Computed properties of Cs2WBr3Cl3 (R3m)

Cs2WBr3Cl3 was derived from Rb2WCl6 (Fm-3m) by replacing Rb by Cs, then making a 1 + 1 superlattice of Cl and Br (111) planes.

Our DFT code relaxed the cell in PBEsol, with our DFT code's soft PAW datasets, plane waves to 420 eV, Gaussian smearing of 0.1 eV. A copy was also relaxed with the machine-learned potential MACE-MPA-0, r2SCAN (our DFT code) and PBE (VASP).

Computing times, on virtual CPUs of a shared Intel Xeon (Granite Rapids) server
Method | k-points | One run
PBEsol (our DFT code) | 5×5×5 | 80 s on 1 CPU
PBE (VASP) | 5×5×5 | not given
r2SCAN (our DFT code) | 5×5×5 | 58 s on 1 CPU
MACE-MPA-0 | n/a | under 1 s on 1 CPU
One run is the wall time to compute the 9-atom cell from scratch, at fixed geometry with those k-points, plus any analysis of its bands, orbitals and charges, which differs between methods.

The density of states is a broadened average over interpolated bands, and can be 20% or more from the value at the Fermi level itself. The orbitals' densities at the program's own Fermi level add up to more than the PBEsol density of states. Two such values in three are over 10% too low, and some by half. The formation energy's elemental references include the Br2 molecule. The k-mesh alone can make changes of about 3% in the density of states, so its trend here is hardly resolved.

The crystal is trigonal (R3m). Its primitive cell in extended XYZ format, in Å:
9
Lattice="7.355 0 0 -3.6775 6.3696 0 -3.6775 2.1232 5.9675" pbc="T T T"
Br 0 6.437 4.542
Br -1.897 3.151 4.542
Br 1.897 3.151 4.542
Cl 0 1.929 1.394
Cl 2.007 5.405 1.394
Cl -2.007 5.405 1.394
Cs -3.677 6.37 4.517
Cs 3.677 2.123 1.514
W -3.677 6.37 0.031

At 0 K, MACE-MPA-0 finds no imaginary vibration in a supercell of 72 atoms.

Method | Formation energy (eV/atom) | Volume per atom (Å³) | Bulk modulus (GPa) | Density of states within 0.4 eV of E_F (states/eV per atom)
PBEsol | −1.330 | 31.06 | n/a | 0.78
MACE-MPA-0 | −1.422 | 36.29 | 6 | n/a
r2SCAN | −1.480 | 32.81 | n/a | 0.81
PBE | −1.278 | 35.14 | n/a | 0.82

It has no band gap in PBEsol, and the states at the Fermi level are mainly W d.